Relaxed structures: InAl2Sb3

The Al and In atoms of InAl2Sb3 were arranged in different patterns on the sites that they share. All patterns used one cell of 12 atoms with 6 of these sites, and the atoms and the lattice relaxed.

InAl2Sb3 (Cm), Cm order with 50% unlike pairs, relaxed in PBE (VASP):
{"group": "Cm", "cell": {"a": 23.338, "b": 4.505, "c": 7.778, "beta": 109.41}, "sites": [["Al", "2a", 0.0012, 0, 0.999], ["Al", "2a", 0.1664, 0.5, 0.004], ["Al", "2a", 0.1665, 0, 0.4959], ["Al", "2a", 0.3318, 0.5, 0.5011], ["In", "2a", 0.0016, 0.5, 0.504], ["In", "2a", 0.3325, 0, 0.9966], ["Sb", "2a", 0.1244, 0, 0.1225], ["Sb", "2a", 0.1314, 0.5, 0.6328], ["Sb", "2a", 0.2888, 0.5, 0.1355], ["Sb", "2a", 0.289, 0, 0.6088], ["Sb", "2a", 0.4544, 0.5, 0.6331], ["Sb", "2a", 0.462, 0, 0.1168]]}

InAl2Sb3 (Cm), Cm order with 44% unlike pairs, relaxed in PBE (VASP):
{"group": "Cm", "cell": {"a": 23.336, "b": 4.507, "c": 7.78, "beta": 109.35}, "sites": [["Al", "2a", 0.0008, 0, 0.9987], ["Al", "2a", 0.0012, 0.5, 0.4996], ["Al", "2a", 0.1666, 0, 0.4963], ["Al", "2a", 0.3358, 0.5, 0.5032], ["In", "2a", 0.1668, 0.5, 0.9993], ["In", "2a", 0.3358, 0, 0.9961], ["Sb", "2a", 0.122, 0, 0.1312], ["Sb", "2a", 0.1249, 0.5, 0.6117], ["Sb", "2a", 0.2906, 0, 0.608], ["Sb", "2a", 0.295, 0.5, 0.1387], ["Sb", "2a", 0.4602, 0.5, 0.6255], ["Sb", "2a", 0.4645, 0, 0.1285]]}

InAl2Sb3 (Cm), relaxed in PBE (VASP):
{"group": "Cm", "cell": {"a": 7.776, "b": 4.507, "c": 11.021, "beta": 90.13}, "sites": [["Al", "2a", 0.0022, 0, 0.0072], ["Al", "2a", 0.1688, 0.5, 0.3301], ["In", "2a", 0.3355, 0, 0.6706], ["Sb", "2a", 0.0023, 0, 0.2525], ["Sb", "2a", 0.1691, 0.5, 0.5738], ["Sb", "2a", 0.3358, 0, 0.9301]]}
